Relaxed structures: LaPtPdIn

Films of LaPtPdIn with (11-20) faces were cut to different thicknesses. Each has the bulk's composition, and bare surfaces. The in-plane lattice was held at the bulk's, and all atoms relaxed.

LaPtPdIn (P-6m2), relaxed in PBEsol:
{"group": "P-6m2", "cell": {"a": 4.616, "c": 9.255}, "sites": [["In", "2h", "1/3", "2/3", 0.249], ["La", "1a", 0, 0, 0], ["La", "1f", "2/3", "1/3", 0.5], ["Pd", "2g", 0, 0, 0.3346], ["Pt", "2i", "2/3", "1/3", 0.1743]]}

The (11-20) surface of LaPtPdIn (P-6m2), 4.6 Å film, relaxed in r2SCAN:
16
Lattice="9.4499 0 0 0 8.0433 0 0 0 15.3072" pbc="T T F"
In 2.388 1.324 6.422
In 7.061 1.324 6.422
La 4.725 6.601 6.447
La 0 4.187 6.46
Pd 3.364 3.886 6.731
Pd 6.086 3.886 6.731
Pt 1.395 6.823 6.796
Pt 8.055 6.823 6.796
Pt 1.395 2.801 8.511
Pt 8.055 2.801 8.511
Pd 3.364 7.908 8.576
Pd 6.086 7.908 8.576
La 0 0.165 8.848
La 4.725 2.579 8.86
In 2.388 5.346 8.885
In 7.061 5.346 8.885

The (11-20) surface of LaPtPdIn (P-6m2), 4.6 Å film, relaxed in PBEsol:
16
Lattice="9.2536 0 0 0 7.9945 0 0 0 15.3072" pbc="T T F"
In 2.352 1.319 6.421
In 6.902 1.319 6.421
La 0 4.155 6.48
La 4.627 6.549 6.463
Pd 3.272 3.883 6.716
Pd 5.981 3.883 6.716
Pt 1.381 6.767 6.77
Pt 7.873 6.767 6.77
Pt 1.381 2.77 8.537
Pt 7.873 2.77 8.537
Pd 3.272 7.881 8.591
Pd 5.981 7.881 8.591
La 0 0.158 8.827
La 4.627 2.552 8.844
In 2.352 5.316 8.886
In 6.902 5.316 8.886

The (11-20) surface of LaPtPdIn (P-6m2), 6.9 Å film, relaxed in r2SCAN:
24
Lattice="9.4499 0 0 0 8.0433 0 0 0 17.6145" pbc="T T F"
La 4.725 6.628 6.349
In 2.315 1.361 6.511
In 7.135 1.361 6.511
Pd 3.23 3.948 6.616
Pd 6.22 3.948 6.616
La 0 4.262 6.564
Pt 1.783 6.732 6.676
Pt 7.666 6.732 6.676
Pd 3.311 0.004 8.807
Pd 6.139 0.004 8.807
La 4.725 2.625 8.807
Pt 1.462 2.692 8.807
Pt 7.988 2.692 8.807
In 2.518 5.298 8.807
In 6.931 5.298 8.807
La 0 7.963 8.807
Pt 1.783 6.732 10.938
Pt 7.666 6.732 10.938
Pd 3.23 3.948 10.998
Pd 6.22 3.948 10.998
In 2.315 1.361 11.103
In 7.135 1.361 11.103
La 0 4.262 11.05
La 4.725 6.628 11.266

The (11-20) surface of LaPtPdIn (P-6m2), 6.9 Å film, relaxed in PBEsol:
24
Lattice="9.2536 0 0 0 7.9945 0 0 0 17.6145" pbc="T T F"
La 4.627 6.59 6.388
In 2.265 1.342 6.521
In 6.988 1.342 6.521
Pd 3.147 3.936 6.626
Pd 6.107 3.936 6.626
La 0 4.198 6.569
Pt 1.655 6.688 6.669
Pt 7.599 6.688 6.669
La 4.627 2.622 8.807
Pt 1.443 2.688 8.807
Pt 7.81 2.688 8.807
In 2.465 5.299 8.807
In 6.788 5.299 8.807
La 0 7.917 8.807
Pd 3.22 7.985 8.807
Pd 6.034 7.985 8.807
Pt 1.655 6.688 10.945
Pt 7.599 6.688 10.945
Pd 3.147 3.936 10.988
Pd 6.107 3.936 10.988
La 0 4.198 11.045
In 2.265 1.342 11.094
In 6.988 1.342 11.094
La 4.627 6.59 11.227

The (11-20) surface of LaPtPdIn (P-6m2), 9.2 Å film, relaxed in r2SCAN:
32
Lattice="9.4499 0 0 0 8.0433 0 0 0 19.9217" pbc="T T F"
La 4.725 6.574 6.41
In 2.371 1.344 6.462
In 7.079 1.344 6.462
La 0 4.257 6.539
Pd 3.17 3.985 6.659
Pd 6.28 3.985 6.659
Pt 1.778 6.716 6.663
Pt 7.672 6.716 6.663
Pt 1.51 2.702 8.733
Pt 7.94 2.702 8.733
La 0 8.027 8.733
La 4.725 2.666 8.754
Pd 3.266 8.017 8.788
Pd 6.184 8.017 8.788
In 2.372 5.349 8.922
In 7.078 5.349 8.922
In 2.372 1.327 11
In 7.078 1.327 11
Pd 3.266 3.996 11.134
Pd 6.184 3.996 11.134
La 0 4.005 11.188
Pt 1.51 6.724 11.189
La 4.725 6.688 11.168
Pt 7.94 6.724 11.189
Pt 1.778 2.695 13.259
Pt 7.672 2.695 13.259
Pd 3.17 8.007 13.263
Pd 6.28 8.007 13.263
La 0 0.236 13.383
La 4.725 2.552 13.512
In 2.371 5.365 13.459
In 7.079 5.365 13.459

The (11-20) surface of LaPtPdIn (P-6m2), 9.2 Å film, relaxed in PBEsol:
32
Lattice="9.2536 0 0 0 7.9945 0 0 0 19.9217" pbc="T T F"
In 2.285 1.325 6.477
In 6.969 1.325 6.477
La 0 4.154 6.541
La 4.627 6.562 6.471
Pd 3.153 3.955 6.664
Pd 6.1 3.955 6.664
Pt 1.5 6.708 6.696
Pt 7.753 6.708 6.696
Pt 1.504 2.692 8.75
Pt 7.75 2.692 8.75
La 0 0.006 8.834
La 4.627 2.627 8.762
Pd 3.178 7.959 8.773
Pd 6.075 7.959 8.773
In 2.345 5.329 8.877
In 6.909 5.329 8.877
In 2.345 1.331 11.045
In 6.909 1.331 11.045
La 0 4.003 11.088
Pd 3.178 3.962 11.149
Pd 6.075 3.962 11.149
La 4.627 6.625 11.159
Pt 1.504 6.69 11.172
Pt 7.75 6.69 11.172
Pt 1.5 2.711 13.225
Pt 7.753 2.711 13.225
Pd 3.153 7.952 13.258
Pd 6.1 7.952 13.258
La 0 0.157 13.381
In 2.285 5.322 13.445
In 6.969 5.322 13.445
La 4.627 2.565 13.451

The (11-20) surface of LaPtPdIn (P-6m2), 11.5 Å film, relaxed in r2SCAN:
40
Lattice="9.4499 0 0 0 8.0433 0 0 0 22.229" pbc="T T F"
La 4.725 6.641 6.445
In 2.319 1.341 6.468
In 7.131 1.341 6.468
Pd 3.256 3.959 6.633
Pd 6.194 3.959 6.633
La 0 4.17 6.562
Pt 1.577 6.745 6.669
Pt 7.873 6.745 6.669
La 4.725 2.638 8.797
Pt 1.572 2.695 8.773
Pt 7.878 2.695 8.773
In 2.426 5.348 8.806
In 7.024 5.348 8.806
La 0 8.023 8.821
Pd 3.23 8.037 8.786
Pd 6.219 8.037 8.786
In 2.322 1.358 11.114
In 7.128 1.358 11.114
Pd 3.151 3.998 11.114
Pd 6.299 3.998 11.114
La 0 4.075 11.114
Pt 1.72 6.709 11.114
La 4.725 6.709 11.114
Pt 7.73 6.709 11.114
La 4.725 2.638 13.432
In 2.426 5.348 13.423
In 7.024 5.348 13.423
La 0 8.023 13.408
Pd 3.23 8.037 13.443
Pd 6.219 8.037 13.443
Pt 1.572 2.695 13.456
Pt 7.878 2.695 13.456
Pd 3.256 3.959 15.596
Pd 6.194 3.959 15.596
Pt 1.577 6.745 15.56
Pt 7.873 6.745 15.56
La 0 4.17 15.667
In 2.319 1.341 15.761
In 7.131 1.341 15.761
La 4.725 6.641 15.784

The (11-20) surface of LaPtPdIn (P-6m2), 11.5 Å film, relaxed in PBEsol:
40
Lattice="9.2536 0 0 0 7.9945 0 0 0 22.229" pbc="T T F"
In 2.279 1.329 6.495
In 6.975 1.329 6.495
La 4.627 6.59 6.474
La 0 4.123 6.565
Pd 3.173 3.942 6.659
Pd 6.081 3.942 6.659
Pt 1.491 6.707 6.687
Pt 7.762 6.707 6.687
La 4.627 2.628 8.809
Pt 1.52 2.685 8.79
Pt 7.734 2.685 8.79
In 2.364 5.323 8.823
In 6.89 5.323 8.823
La 0 7.984 8.847
Pd 3.158 7.982 8.797
Pd 6.096 7.982 8.797
In 2.289 1.345 11.114
In 6.964 1.345 11.114
La 0 4.04 11.114
Pd 3.097 3.975 11.114
Pd 6.157 3.975 11.114
Pt 1.644 6.671 11.114
La 4.627 6.661 11.114
Pt 7.61 6.671 11.114
La 4.627 2.628 13.42
Pt 1.52 2.685 13.439
Pt 7.734 2.685 13.439
In 2.364 5.323 13.406
In 6.89 5.323 13.406
La 0 7.984 13.382
Pd 3.158 7.982 13.432
Pd 6.096 7.982 13.432
Pt 1.491 6.707 15.542
Pt 7.762 6.707 15.542
Pd 3.173 3.942 15.57
Pd 6.081 3.942 15.57
In 2.279 1.329 15.734
In 6.975 1.329 15.734
La 0 4.123 15.664
La 4.627 6.59 15.755
